Relaxed structures: Ni3In2Se2

In Ni3In2Se2, one Ni atom in 12 was replaced by Al, Fe or Pt. All runs used one cell of 28 atoms, in which the atoms and the lattice relaxed.

Ni3In2Se2 (R-3m), relaxed in r2SCAN+rVV10:
{"group": "R-3m", "cell": {"a": 5.382, "c": 14.087}, "sites": [["In", "3a", 0, 0, 0], ["In", "3b", 0, 0, 0.5], ["Ni", "9d", 0, 0.5, 0.5], ["Se", "6c", 0, 0, 0.2837]]}

Ni3In2Se2 (R-3m), relaxed in HSE12s:
{"group": "R-3m", "cell": {"a": 5.46, "c": 14.116}, "sites": [["In", "3a", 0, 0, 0], ["In", "3b", 0, 0, 0.5], ["Ni", "9d", 0, 0.5, 0.5], ["Se", "6c", 0, 0, 0.2802]]}

Al substituting for Ni in Ni3In2Se2 (R-3m), 1 in 12, relaxed in r2SCAN:
{"group": "C2/m", "cell": {"a": 11.349, "b": 10.983, "c": 7.876, "beta": 94.47}, "sites": [["Al", "2a", 0, 0, 0], ["In", "4g", 0, 0.2604, 0], ["In", "4h", 0, 0.2511, 0.5], ["In", "4i", 0.2369, 0.5, 0.0054], ["In", "4i", 0.2468, 0.5, 0.5108], ["Ni", "2b", 0, 0.5, 0], ["Ni", "4f", 0.25, 0.25, 0.5], ["Ni", "8j", 0.1241, 0.3719, 0.2569], ["Ni", "8j", 0.1243, 0.1193, 0.2285], ["Se", "4i", 0.0305, 0.5, 0.7168], ["Se", "4i", 0.0349, 0, 0.7021], ["Se", "8j", 0.22, 0.2506, 0.7814]]}

Al substituting for Ni in Ni3In2Se2 (R-3m), 1 in 12, relaxed in PBEsol:
{"group": "C2/m", "cell": {"a": 11.248, "b": 10.84, "c": 7.795, "beta": 94.6}, "sites": [["Al", "2a", 0, 0, 0], ["In", "4g", 0, 0.2603, 0], ["In", "4h", 0, 0.2506, 0.5], ["In", "4i", 0.2378, 0.5, 0.0051], ["In", "4i", 0.2473, 0.5, 0.5109], ["Ni", "2b", 0, 0.5, 0], ["Ni", "4f", 0.25, 0.25, 0.5], ["Ni", "8j", 0.1242, 0.1201, 0.2303], ["Ni", "8j", 0.1246, 0.3724, 0.2569], ["Se", "4i", 0.0326, 0.5, 0.7147], ["Se", "4i", 0.0364, 0, 0.6982], ["Se", "8j", 0.2174, 0.2502, 0.7833]]}

Al substituting for Ni in Ni3In2Se2 (R-3m), 1 in 12, relaxed in r2SCAN+rVV10:
{"group": "C2/m", "cell": {"a": 11.28, "b": 10.908, "c": 7.829, "beta": 94.43}, "sites": [["Al", "2a", 0, 0, 0], ["In", "4g", 0, 0.2603, 0], ["In", "4h", 0, 0.2505, 0.5], ["In", "4i", 0.2372, 0.5, 0.0049], ["In", "4i", 0.247, 0.5, 0.5106], ["Ni", "2b", 0, 0.5, 0], ["Ni", "4f", 0.25, 0.25, 0.5], ["Ni", "8j", 0.1243, 0.1198, 0.2299], ["Ni", "8j", 0.1244, 0.3722, 0.2567], ["Se", "4i", 0.0316, 0.5, 0.7157], ["Se", "4i", 0.0361, 0, 0.7009], ["Se", "8j", 0.2186, 0.2503, 0.7823]]}

Al substituting for Ni in Ni3In2Se2 (R-3m), 1 in 12, relaxed in HSE06:
{"group": "C2/m", "cell": {"a": 11.334, "b": 11.055, "c": 7.858, "beta": 94.36}, "sites": [["Al", "2a", 0, 0, 0], ["In", "4g", 0, 0.2615, 0], ["In", "4h", 0, 0.2512, 0.5], ["In", "4i", 0.2358, 0.5, 0.0045], ["In", "4i", 0.2456, 0.5, 0.5111], ["Ni", "2b", 0, 0.5, 0], ["Ni", "4f", 0.25, 0.25, 0.5], ["Ni", "8j", 0.1228, 0.1207, 0.231], ["Ni", "8j", 0.1238, 0.3725, 0.2559], ["Se", "4i", 0.0293, 0.5, 0.7173], ["Se", "4i", 0.0343, 0, 0.7042], ["Se", "8j", 0.222, 0.2506, 0.7815]]}

Fe substituting for Ni in Ni3In2Se2 (R-3m), 1 in 12, spin-polarized, relaxed in r2SCAN:
{"group": "C2/m", "cell": {"a": 11.29, "b": 10.952, "c": 7.868, "beta": 94.0}, "sites": [["Fe", "2a", 0, 0, 0], ["In", "4g", 0, 0.2553, 0], ["In", "4h", 0, 0.2518, 0.5], ["In", "4i", 0.2475, 0.5, 0.0016], ["In", "4i", 0.2499, 0, 0.498], ["Ni", "2b", 0, 0.5, 0], ["Ni", "4f", 0.25, 0.25, 0.5], ["Ni", "8j", 0.1239, 0.125, 0.247], ["Ni", "8j", 0.1253, 0.3751, 0.2517], ["Se", "4i", 0.0321, 0.5, 0.7174], ["Se", "4i", 0.0329, 0, 0.7111], ["Se", "8j", 0.2182, 0.2504, 0.7822]]}

Fe substituting for Ni in Ni3In2Se2 (R-3m), 1 in 12, spin-polarized, relaxed in PBEsol:
{"group": "C2/m", "cell": {"a": 11.203, "b": 10.74, "c": 7.763, "beta": 94.16}, "sites": [["Fe", "2a", 0, 0, 0], ["In", "4g", 0, 0.2508, 0], ["In", "4h", 0, 0.2503, 0.5], ["In", "4i", 0.2491, 0, 0.9987], ["In", "4i", 0.2495, 0, 0.5004], ["Ni", "2b", 0, 0.5, 0], ["Ni", "4f", 0.25, 0.25, 0.5], ["Ni", "8j", 0.125, 0.1251, 0.2514], ["Ni", "8j", 0.1252, 0.3753, 0.2506], ["Se", "4i", 0.0346, 0, 0.7152], ["Se", "4i", 0.0346, 0.5, 0.7155], ["Se", "8j", 0.2153, 0.2499, 0.7849]]}

Fe substituting for Ni in Ni3In2Se2 (R-3m), 1 in 12, spin-polarized, relaxed in r2SCAN+rVV10:
{"group": "C2/m", "cell": {"a": 11.226, "b": 10.874, "c": 7.819, "beta": 93.99}, "sites": [["Fe", "2a", 0, 0, 0], ["In", "4g", 0, 0.2551, 0], ["In", "4h", 0, 0.2517, 0.5], ["In", "4i", 0.2476, 0.5, 0.0014], ["In", "4i", 0.2499, 0, 0.498], ["Ni", "2b", 0, 0.5, 0], ["Ni", "4f", 0.25, 0.25, 0.5], ["Ni", "8j", 0.1239, 0.1251, 0.2476], ["Ni", "8j", 0.1253, 0.3751, 0.2517], ["Se", "4i", 0.0333, 0.5, 0.7164], ["Se", "4i", 0.034, 0, 0.7103], ["Se", "8j", 0.2171, 0.2504, 0.7833]]}

Fe substituting for Ni in Ni3In2Se2 (R-3m), 1 in 12, spin-polarized, relaxed in HSE06 (doubtful):
{"group": "C2/m", "cell": {"a": 11.28, "b": 11.088, "c": 7.901, "beta": 94.54}, "sites": [["Fe", "2a", 0, 0, 0], ["In", "4g", 0, 0.2563, 0], ["In", "4h", 0, 0.2503, 0.5], ["In", "4i", 0.2464, 0.5, 0.9969], ["In", "4i", 0.2491, 0, 0.4967], ["Ni", "2b", 0, 0.5, 0], ["Ni", "4f", 0.25, 0.25, 0.5], ["Ni", "8j", 0.1234, 0.1253, 0.2464], ["Ni", "8j", 0.1263, 0.3754, 0.2521], ["Se", "4i", 0.0312, 0.5, 0.7164], ["Se", "4i", 0.0323, 0, 0.7092], ["Se", "8j", 0.2184, 0.2508, 0.7827]]}

Pt substituting for Ni in Ni3In2Se2 (R-3m), 1 in 12, relaxed in r2SCAN:
{"group": "C2/m", "cell": {"a": 11.337, "b": 10.882, "c": 7.914, "beta": 93.16}, "sites": [["In", "4g", 0, 0.254, 0], ["In", "4h", 0, 0.2529, 0.5], ["In", "4i", 0.2468, 0.5, 0.9996], ["In", "4i", 0.2474, 0.5, 0.4991], ["Ni", "2b", 0, 0.5, 0], ["Ni", "4f", 0.25, 0.25, 0.5], ["Ni", "8j", 0.1249, 0.3756, 0.2508], ["Ni", "8j", 0.1267, 0.1265, 0.2599], ["Pt", "2a", 0, 0, 0], ["Se", "4i", 0.0286, 0, 0.6984], ["Se", "4i", 0.0325, 0.5, 0.7182], ["Se", "8j", 0.217, 0.2488, 0.7812]]}

Pt substituting for Ni in Ni3In2Se2 (R-3m), 1 in 12, relaxed in PBEsol:
{"group": "C2/m", "cell": {"a": 11.236, "b": 10.758, "c": 7.821, "beta": 93.62}, "sites": [["In", "4g", 0, 0.2544, 0], ["In", "4h", 0, 0.2532, 0.5], ["In", "4i", 0.2467, 0.5, 0.9996], ["In", "4i", 0.2474, 0.5, 0.4998], ["Ni", "2b", 0, 0.5, 0], ["Ni", "4f", 0.25, 0.25, 0.5], ["Ni", "8j", 0.1251, 0.3757, 0.2507], ["Ni", "8j", 0.1265, 0.1268, 0.2579], ["Pt", "2a", 0, 0, 0], ["Se", "4i", 0.0304, 0, 0.6953], ["Se", "4i", 0.0345, 0.5, 0.7159], ["Se", "8j", 0.2147, 0.2487, 0.7836]]}

Pt substituting for Ni in Ni3In2Se2 (R-3m), 1 in 12, relaxed in r2SCAN+rVV10:
{"group": "C2/m", "cell": {"a": 11.268, "b": 10.815, "c": 7.864, "beta": 93.27}, "sites": [["In", "4g", 0, 0.2541, 0], ["In", "4h", 0, 0.2529, 0.5], ["In", "4i", 0.2466, 0.5, 0.9994], ["In", "4i", 0.2473, 0.5, 0.4993], ["Ni", "2b", 0, 0.5, 0], ["Ni", "4f", 0.25, 0.25, 0.5], ["Ni", "8j", 0.1251, 0.3756, 0.2506], ["Ni", "8j", 0.1267, 0.1265, 0.2591], ["Pt", "2a", 0, 0, 0], ["Se", "4i", 0.0296, 0, 0.6972], ["Se", "4i", 0.0334, 0.5, 0.7171], ["Se", "8j", 0.2157, 0.2487, 0.7824]]}

Pt substituting for Ni in Ni3In2Se2 (R-3m), 1 in 12, relaxed in HSE06:
{"group": "C2/m", "cell": {"a": 11.326, "b": 10.917, "c": 7.931, "beta": 92.76}, "sites": [["In", "4g", 0, 0.2538, 0], ["In", "4h", 0, 0.2529, 0.5], ["In", "4i", 0.2478, 0.5, 0.0015], ["In", "4i", 0.2478, 0.5, 0.4995], ["Ni", "2b", 0, 0.5, 0], ["Ni", "4f", 0.25, 0.25, 0.5], ["Ni", "8j", 0.1243, 0.3758, 0.2513], ["Ni", "8j", 0.1256, 0.1267, 0.26], ["Pt", "2a", 0, 0, 0], ["Se", "4i", 0.0276, 0, 0.7001], ["Se", "4i", 0.0317, 0.5, 0.72], ["Se", "8j", 0.219, 0.2489, 0.7795]]}
